Relaxed structures: Zr2Al

Films of Zr2Al with (101) faces were cut to different thicknesses. Each has the bulk's composition, and bare surfaces. The in-plane lattice was held at the bulk's, and all atoms relaxed.

The (101) surface of Zr2Al (I4/mcm), 4.2 Å film, relaxed in PBE:
6
Lattice="5.5418 0 0 -1.3046 5.386 0 0 0 15.9479" pbc="T T F"
Al 0.629 3.894 6.71
Zr 3.378 2.801 6.809
Zr 0.538 1.025 7.446
Zr 3.376 0.256 8.502
Zr -0.769 3.866 9.139
Al 1.98 2.773 9.238

The (101) surface of Zr2Al (I4/mcm), 8.5 Å film, relaxed in PBE:
12
Lattice="5.5418 0 0 -1.3046 5.386 0 0 0 20.1786" pbc="T T F"
Zr 3.415 2.698 6.699
Al 0.679 3.776 6.801
Zr 0.531 0.889 7.468
Zr 3.385 0.304 8.623
Al 1.923 2.808 9.046
Zr -0.851 3.67 9.356
Zr 0.528 0.943 10.822
Al 3.296 1.806 11.133
Zr 1.833 4.31 11.556
Zr -0.854 3.725 12.711
Al 4.54 0.838 13.378
Zr 1.804 1.916 13.48

The (101) surface of Zr2Al (I4/mcm), 12.7 Å film, relaxed in PBE:
18
Lattice="5.5418 0 0 -1.3046 5.386 0 0 0 24.4092" pbc="T T F"
Zr 3.421 2.711 6.708
Al 0.682 3.764 6.804
Zr 0.523 0.866 7.44
Zr 3.375 0.298 8.623
Al 1.918 2.803 9.053
Zr -0.864 3.682 9.35
Zr 0.492 0.933 10.748
Al 3.27 1.803 11.148
Zr 1.775 4.288 11.578
Zr -0.794 3.659 12.832
Al 4.558 0.758 13.261
Zr 1.794 1.628 13.661
Zr 1.845 4.265 15.059
Al -0.936 5.144 15.357
Zr 4.453 2.263 15.786
Zr 1.763 1.695 16.969
Al 0.3 4.183 17.605
Zr 3.102 5.236 17.702

The (101) surface of Zr2Al (I4/mcm), 16.9 Å film, relaxed in PBE:
24
Lattice="5.5418 0 0 -1.3046 5.386 0 0 0 28.6398" pbc="T T F"
Zr 3.433 2.706 6.714
Al 0.694 3.76 6.808
Zr 0.532 0.858 7.436
Zr 3.38 0.299 8.625
Al 1.921 2.8 9.048
Zr -0.859 3.686 9.355
Zr 0.474 0.949 10.746
Al 3.252 1.816 11.149
Zr 1.756 4.305 11.558
Zr -0.814 3.669 12.826
Al 4.551 0.774 13.27
Zr 1.78 1.637 13.667
Zr 1.811 4.257 14.973
Al -0.96 5.12 15.37
Zr 4.405 2.226 15.814
Zr 1.835 1.59 17.082
Al 0.338 4.078 17.491
Zr 3.117 4.945 17.894
Zr 4.45 2.208 19.285
Al 1.67 3.095 19.592
Zr 1.516 0.209 20.014
Zr 3.059 5.036 21.203
Al 2.897 2.135 21.832
Zr 0.158 3.189 21.926
